Relaxed structures: CBr3F

Hydrostatic pressure was applied to CBr3F. The atoms and the lattice relaxed at each pressure.

CBr3F (Pnma), relaxed in r2SCAN+D3(BJ) (our DFT code):
{"group": "Pnma", "cell": {"a": 8.521, "b": 9.697, "c": 6.305}, "sites": [["Br", "4c", 0.2087, 0.75, 0.1352], ["Br", "8d", 0.0956, 0.5847, 0.7248], ["C", "4c", 0.0665, 0.75, 0.894], ["F", "4c", 0.0804, 0.25, 0.0311]]}

CBr3F (Pnma), relaxed in rVV10 (our DFT code):
{"group": "Pnma", "cell": {"a": 8.374, "b": 9.581, "c": 6.258}, "sites": [["Br", "4c", 0.2131, 0.75, 0.1374], ["Br", "8d", 0.0946, 0.58, 0.7194], ["C", "4c", 0.0659, 0.75, 0.8916], ["F", "4c", 0.0861, 0.25, 0.0303]]}

CBr3F (Pnma), relaxed in HSE06+D3(BJ) (our DFT code):
{"group": "Pnma", "cell": {"a": 8.575, "b": 9.685, "c": 6.277}, "sites": [["Br", "4c", 0.2076, 0.75, 0.1328], ["Br", "8d", 0.0954, 0.586, 0.7242], ["C", "4c", 0.0667, 0.75, 0.8932], ["F", "4c", 0.0785, 0.25, 0.0314]]}

CBr3F (Pnma), relaxed in LDA (SIESTA):
{"group": "Pnma", "cell": {"a": 7.663, "b": 9.131, "c": 6.012}, "sites": [["Br", "4c", 0.2186, 0.75, 0.1429], ["Br", "8d", 0.0931, 0.574, 0.7177], ["C", "4c", 0.0628, 0.75, 0.8906], ["F", "4c", 0.1033, 0.25, 0.0286]]}

CBr3F (Pnma), at 1.5 GPa, relaxed in r2SCAN+D3(BJ) (our DFT code):
{"group": "Pnma", "cell": {"a": 8.068, "b": 9.355, "c": 6.148}, "sites": [["Br", "4c", 0.2099, 0.75, 0.1405], ["Br", "8d", 0.091, 0.5788, 0.7217], ["C", "4c", 0.0609, 0.75, 0.8936], ["F", "4c", 0.0945, 0.25, 0.0296]]}

CBr3F (Pnma), at 1.5 GPa, relaxed in rVV10 (our DFT code):
{"group": "Pnma", "cell": {"a": 8.0, "b": 9.32, "c": 6.161}, "sites": [["Br", "4c", 0.2124, 0.75, 0.142], ["Br", "8d", 0.0899, 0.5754, 0.7189], ["C", "4c", 0.0603, 0.75, 0.8921], ["F", "4c", 0.0993, 0.25, 0.0293]]}

CBr3F (Pnma), at 1.5 GPa, relaxed in HSE06+D3(BJ) (our DFT code):
{"group": "Pnma", "cell": {"a": 8.105, "b": 9.326, "c": 6.108}, "sites": [["Br", "4c", 0.2102, 0.75, 0.1387], ["Br", "8d", 0.0922, 0.5798, 0.7208], ["C", "4c", 0.0624, 0.75, 0.8929], ["F", "4c", 0.0913, 0.25, 0.0298]]}

CBr3F (Pnma), at 3 GPa, relaxed in r2SCAN+D3(BJ) (our DFT code):
{"group": "Pnma", "cell": {"a": 7.815, "b": 9.171, "c": 6.074}, "sites": [["Br", "4c", 0.2107, 0.75, 0.1429], ["Br", "8d", 0.0885, 0.5754, 0.7207], ["C", "4c", 0.058, 0.75, 0.8933], ["F", "4c", 0.1025, 0.25, 0.0292]]}

CBr3F (Pnma), at 3 GPa, relaxed in rVV10 (our DFT code):
{"group": "Pnma", "cell": {"a": 7.768, "b": 9.164, "c": 6.106}, "sites": [["Br", "4c", 0.2128, 0.75, 0.144], ["Br", "8d", 0.0875, 0.5725, 0.7188], ["C", "4c", 0.0575, 0.75, 0.8921], ["F", "4c", 0.1071, 0.25, 0.0288]]}

CBr3F (Pnma), at 3 GPa, relaxed in HSE06+D3(BJ) (our DFT code):
{"group": "Pnma", "cell": {"a": 7.836, "b": 9.128, "c": 6.035}, "sites": [["Br", "4c", 0.2109, 0.75, 0.1411], ["Br", "8d", 0.0892, 0.5762, 0.7198], ["C", "4c", 0.059, 0.75, 0.8929], ["F", "4c", 0.1001, 0.25, 0.029]]}

CBr3F (Pnma), at 4.5 GPa, relaxed in r2SCAN+D3(BJ) (our DFT code):
{"group": "Pnma", "cell": {"a": 7.631, "b": 9.041, "c": 6.024}, "sites": [["Br", "4c", 0.2115, 0.75, 0.1442], ["Br", "8d", 0.0868, 0.573, 0.7202], ["C", "4c", 0.0561, 0.75, 0.893], ["F", "4c", 0.1084, 0.25, 0.029]]}

CBr3F (Pnma), at 4.5 GPa, relaxed in rVV10 (our DFT code):
{"group": "Pnma", "cell": {"a": 7.593, "b": 9.05, "c": 6.066}, "sites": [["Br", "4c", 0.2137, 0.75, 0.1449], ["Br", "8d", 0.0857, 0.5703, 0.7189], ["C", "4c", 0.0557, 0.75, 0.8919], ["F", "4c", 0.1127, 0.25, 0.0284]]}

CBr3F (Pnma), at 4.5 GPa, relaxed in HSE06+D3(BJ) (our DFT code):
{"group": "Pnma", "cell": {"a": 7.641, "b": 8.987, "c": 5.989}, "sites": [["Br", "4c", 0.2113, 0.75, 0.1426], ["Br", "8d", 0.0867, 0.5736, 0.7196], ["C", "4c", 0.0563, 0.75, 0.8929], ["F", "4c", 0.1069, 0.25, 0.0284]]}

CBr3F (Pnma), at 6 GPa, relaxed in r2SCAN+D3(BJ) (our DFT code):
{"group": "Pnma", "cell": {"a": 7.481, "b": 8.938, "c": 5.991}, "sites": [["Br", "4c", 0.2119, 0.75, 0.1448], ["Br", "8d", 0.0846, 0.571, 0.7201], ["C", "4c", 0.054, 0.75, 0.8928], ["F", "4c", 0.1137, 0.25, 0.0285]]}

CBr3F (Pnma), at 6 GPa, relaxed in rVV10 (our DFT code):
{"group": "Pnma", "cell": {"a": 7.441, "b": 8.951, "c": 6.048}, "sites": [["Br", "4c", 0.214, 0.75, 0.1447], ["Br", "8d", 0.0825, 0.5685, 0.7193], ["C", "4c", 0.053, 0.75, 0.892], ["F", "4c", 0.1187, 0.25, 0.0273]]}

CBr3F (Pnma), at 6 GPa, relaxed in HSE06+D3(BJ) (our DFT code):
{"group": "Pnma", "cell": {"a": 7.481, "b": 8.877, "c": 5.96}, "sites": [["Br", "4c", 0.2118, 0.75, 0.143], ["Br", "8d", 0.0842, 0.5715, 0.7197], ["C", "4c", 0.0539, 0.75, 0.8928], ["F", "4c", 0.1126, 0.25, 0.0276]]}

CBr3F (Pnma), at 6 GPa, relaxed in LDA (SIESTA):
{"group": "Pnma", "cell": {"a": 7.048, "b": 8.716, "c": 5.945}, "sites": [["Br", "4c", 0.2187, 0.75, 0.144], ["Br", "8d", 0.0813, 0.5655, 0.7211], ["C", "4c", 0.0518, 0.75, 0.8909], ["F", "4c", 0.1283, 0.25, 0.0254]]}
